Relaxed structures: Ba2UMnO6

One point defect at a time was put into Ba2UMnO6: Mn vacancy; U-on-Mn antisite. The perfect cell has 40 atoms. In each cell the atoms and the lattice relaxed.

A neutral Mn vacancy in Ba2UMnO6 (Fm-3m), 40-atom cell, spin-polarized, relaxed in PBEsol (our DFT code):
{"group": "Pm-3m", "cell": {"a": 8.311}, "sites": [["Ba", "8g", 0.2489, 0.2489, 0.2489], ["Mn", "3c", 0, 0.5, 0.5], ["O", "6e", 0, 0, 0.2688], ["O", "6f", 0.251, 0.5, 0.5], ["O", "12h", 0, 0.2645, 0.5], ["U", "1b", 0.5, 0.5, 0.5], ["U", "3d", 0, 0, 0.5]]}

A neutral Mn vacancy in Ba2UMnO6 (Fm-3m), 40-atom cell, spin-polarized, relaxed in r2SCAN (VASP):
{"group": "Pm-3m", "cell": {"a": 8.38}, "sites": [["Ba", "8g", 0.2488, 0.2488, 0.2488], ["Mn", "3c", 0, 0.5, 0.5], ["O", "6e", 0, 0, 0.2705], ["O", "6f", 0.2528, 0.5, 0.5], ["O", "12h", 0, 0.2633, 0.5], ["U", "1b", 0.5, 0.5, 0.5], ["U", "3d", 0, 0, 0.5]]}

A neutral U-on-Mn antisite in Ba2UMnO6 (Fm-3m), 40-atom cell, spin-polarized, relaxed in PBEsol (our DFT code):
{"group": "Pm-3m", "cell": {"a": 8.502}, "sites": [["Ba", "8g", 0.2596, 0.2596, 0.2596], ["Mn", "3c", 0, 0.5, 0.5], ["O", "6e", 0, 0, 0.246], ["O", "6f", 0.2497, 0.5, 0.5], ["O", "12h", 0, 0.2469, 0.5], ["U", "1a", 0, 0, 0], ["U", "1b", 0.5, 0.5, 0.5], ["U", "3d", 0, 0, 0.5]]}
